Relaxed structures: CuGaO2

In CuGaO2, a fraction x of the Cu atoms was replaced by Ag. Every composition used one cell of 8 atoms with 2 of these sites, and the atoms and the lattice relaxed.

CuGaO2 (C2/m), relaxed in PBEsol (VASP):
{"group": "C2/m", "cell": {"a": 5.151, "b": 2.974, "c": 5.966, "beta": 106.7}, "sites": [["Cu", "2a", 0, 0, 0], ["Ga", "2d", 0, 0.5, 0.5], ["O", "4i", 0.1077, 0, 0.3229]]}

CuGaO2 (started in C2/m), relaxed in LDA (GPAW):
{"group": "R-3m", "cell": {"a": 2.962, "c": 17.058}, "sites": [["Cu", "3a", 0, 0, 0], ["Ga", "3b", 0, 0, 0.5], ["O", "6c", 0, 0, 0.107]]}

CuAgGa2O4 (P2/m), relaxed in r2SCAN (VASP):
{"group": "P2/m", "cell": {"a": 5.166, "b": 2.98, "c": 6.208, "beta": 105.75}, "sites": [["Ag", "1a", 0, 0, 0], ["Cu", "1e", 0.5, 0.5, 0], ["Ga", "1f", 0, 0.5, 0.5], ["Ga", "1g", 0.5, 0, 0.5], ["O", "2m", 0.119, 0, 0.3435], ["O", "2n", 0.3958, 0.5, 0.6819]]}

CuAgGa2O4 (P2/m), relaxed in PBEsol (VASP):
{"group": "P2/m", "cell": {"a": 5.162, "b": 2.98, "c": 6.183, "beta": 105.9}, "sites": [["Ag", "1a", 0, 0, 0], ["Cu", "1e", 0.5, 0.5, 0], ["Ga", "1f", 0, 0.5, 0.5], ["Ga", "1g", 0.5, 0, 0.5], ["O", "2m", 0.1181, 0, 0.342], ["O", "2n", 0.396, 0.5, 0.6826]]}

CuAgGa2O4 (P2/m), relaxed in LDA (GPAW):
{"group": "P2/m", "cell": {"a": 5.137, "b": 2.966, "c": 6.144, "beta": 105.98}, "sites": [["Ag", "1a", 0, 0, 0], ["Cu", "1e", 0.5, 0.5, 0], ["Ga", "1f", 0, 0.5, 0.5], ["Ga", "1g", 0.5, 0, 0.5], ["O", "2m", 0.1156, 0, 0.3382], ["O", "2n", 0.3957, 0.5, 0.683]]}

AgGaO2 (C2/m), relaxed in r2SCAN (VASP):
{"group": "C2/m", "cell": {"a": 5.181, "b": 2.99, "c": 6.446, "beta": 105.52}, "sites": [["Ag", "2a", 0, 0, 0], ["Ga", "2d", 0, 0.5, 0.5], ["O", "4i", 0.1128, 0, 0.338]]}

AgGaO2 (started in C2/m), relaxed in PBEsol (VASP):
{"group": "R-3m", "cell": {"a": 2.988, "c": 18.515}, "sites": [["Ag", "3a", 0, 0, 0], ["Ga", "3b", 0, 0, 0.5], ["O", "6c", 0, 0, 0.1122]]}

AgGaO2 (started in C2/m), relaxed in LDA (GPAW):
{"group": "R-3m", "cell": {"a": 2.972, "c": 18.368}, "sites": [["Ag", "3a", 0, 0, 0], ["Ga", "3b", 0, 0, 0.5], ["O", "6c", 0, 0, 0.1115]]}
